Relaxed structures: NbReSi

The amount of Ge in NbReSi was varied, by putting it in place of one Si atom (6-fold site) in cells of 27 and 18 atoms. In each cell the atoms and the lattice relaxed.

NbReSi (P-62m), relaxed in r2SCAN (VASP):
{"group": "P-62m", "cell": {"a": 6.831, "c": 3.31}, "sites": [["Nb", "3g", 0, 0.4021, 0.5], ["Re", "3f", 0, 0.7421, 0], ["Si", "1b", 0, 0, 0.5], ["Si", "2c", "1/3", "2/3", 0]]}

Ge substituting for Si (6-fold site) in NbReSi (P-62m), 11.1% Ge, relaxed in r2SCAN (VASP):
{"group": "R3m", "cell": {"a": 11.692, "c": 10.305}, "sites": [["Ge", "3a", 0, 0, 0.8345], ["Nb", "9b", 0.0536, 0.5268, 0.1645], ["Nb", "9b", 0.0637, 0.5318, 0.8345], ["Nb", "9b", 0.0694, 0.5347, 0.4985], ["Re", "9b", 0.1683, 0.0842, 0.6471], ["Re", "9b", 0.1689, 0.0844, 0.0205], ["Re", "9b", 0.175, 0.0875, 0.335], ["Si", "3a", 0, 0, 0.1798], ["Si", "3a", 0, 0, 0.489], ["Si", "18c", 0.0037, 0.3338, 0.666]]}

Ge substituting for Si (6-fold site) in NbReSi (P-62m), 11.1% Ge, relaxed in PBE (GPAW):
{"group": "R3m", "cell": {"a": 11.744, "c": 10.332}, "sites": [["Ge", "3a", 0, 0, 0.8344], ["Nb", "9b", 0.0534, 0.5267, 0.1645], ["Nb", "9b", 0.0638, 0.5319, 0.8346], ["Nb", "9b", 0.0696, 0.5348, 0.4986], ["Re", "9b", 0.1685, 0.0842, 0.6472], ["Re", "9b", 0.1689, 0.0845, 0.0203], ["Re", "9b", 0.1755, 0.0878, 0.335], ["Si", "3a", 0, 0, 0.18], ["Si", "3a", 0, 0, 0.4888], ["Si", "18c", 0.0036, 0.3338, 0.6661]]}

Ge substituting for Si (6-fold site) in NbReSi (P-62m), 16.7% Ge, relaxed in r2SCAN (VASP):
{"group": "P-62m", "cell": {"a": 6.795, "c": 6.784}, "sites": [["Ge", "1b", 0, 0, 0.5], ["Nb", "3f", 0, 0.4049, 0], ["Nb", "3g", 0, 0.4053, 0.5], ["Re", "6i", 0, 0.7418, 0.2364], ["Si", "1a", 0, 0, 0], ["Si", "4h", "1/3", "2/3", 0.2508]]}

Ge substituting for Si (6-fold site) in NbReSi (P-62m), 16.7% Ge, relaxed in PBE (GPAW):
{"group": "P-62m", "cell": {"a": 6.828, "c": 6.798}, "sites": [["Ge", "1b", 0, 0, 0.5], ["Nb", "3f", 0, 0.4047, 0], ["Nb", "3g", 0, 0.4048, 0.5], ["Re", "6i", 0, 0.741, 0.2361], ["Si", "1a", 0, 0, 0], ["Si", "4h", "1/3", "2/3", 0.2508]]}
